Relaxed structures: ScBiFe2O6

Biaxial strain was applied to ScBiFe2O6 in the (0001) plane. Positive strain is tensile. Indices refer to the conventional cell of the ordered crystal (R3). The atoms and the rest of the lattice relaxed, so that the only stress is the imposed one.

ScBiFe2O6 (R3), spin-polarized, relaxed in LDA (VASP):
{"group": "R3", "cell": {"a": 5.232, "c": 13.383}, "sites": [["Bi", "3a", 0, 0, 0.013], ["Fe", "3a", 0, 0, 0.2804], ["Fe", "3a", 0, 0, 0.7891], ["O", "9b", 0.0076, 0.4346, 0.0476], ["O", "9b", 0.0193, 0.6264, 0.5419], ["Sc", "3a", 0, 0, 0.4951]]}

ScBiFe2O6 (R3), -1.5% biaxial strain in the (0001) plane, spin-polarized, relaxed in LDA (VASP):
{"group": "R3", "cell": {"a": 5.154, "c": 13.649}, "sites": [["Bi", "3a", 0, 0, 0.9891], ["Fe", "3a", 0, 0, 0.2103], ["Fe", "3a", 0, 0, 0.7183], ["O", "9b", 0.0591, 0.7075, 0.7912], ["O", "9b", 0.1047, 0.34, 0.2855], ["Sc", "3a", 0, 0, 0.5063]]}

ScBiFe2O6 (R3), -3% biaxial strain in the (0001) plane, spin-polarized, relaxed in LDA (VASP):
{"group": "R3", "cell": {"a": 5.075, "c": 13.911}, "sites": [["Bi", "3a", 0, 0, 0.9909], ["Fe", "3a", 0, 0, 0.2097], ["Fe", "3a", 0, 0, 0.717], ["O", "9b", 0.0585, 0.7085, 0.791], ["O", "9b", 0.1081, 0.3393, 0.2853], ["Sc", "3a", 0, 0, 0.5074]]}

ScBiFe2O6 (R3), -4.5% biaxial strain in the (0001) plane, spin-polarized, relaxed in LDA (VASP) (doubtful: the run may have ended in a false, metastable or unconverged electronic or spin state):
{"group": "R3", "cell": {"a": 4.997, "c": 14.157}, "sites": [["Bi", "3a", 0, 0, 0.9925], ["Fe", "3a", 0, 0, 0.2091], ["Fe", "3a", 0, 0, 0.7158], ["O", "9b", 0.0581, 0.71, 0.7908], ["O", "9b", 0.1121, 0.3387, 0.2852], ["Sc", "3a", 0, 0, 0.5084]]}

ScBiFe2O6 (R3), -4.5% biaxial strain in the (0001) plane, other dimensions held, spin-polarized, relaxed in LDA (VASP):
{"group": "R3", "cell": {"a": 4.997, "c": 13.382}, "sites": [["Bi", "3a", 0, 0, 0.9849], ["Fe", "3a", 0, 0, 0.2115], ["Fe", "3a", 0, 0, 0.7163], ["O", "9b", 0.0638, 0.7221, 0.7917], ["O", "9b", 0.1112, 0.3471, 0.2881], ["Sc", "3a", 0, 0, 0.502]]}
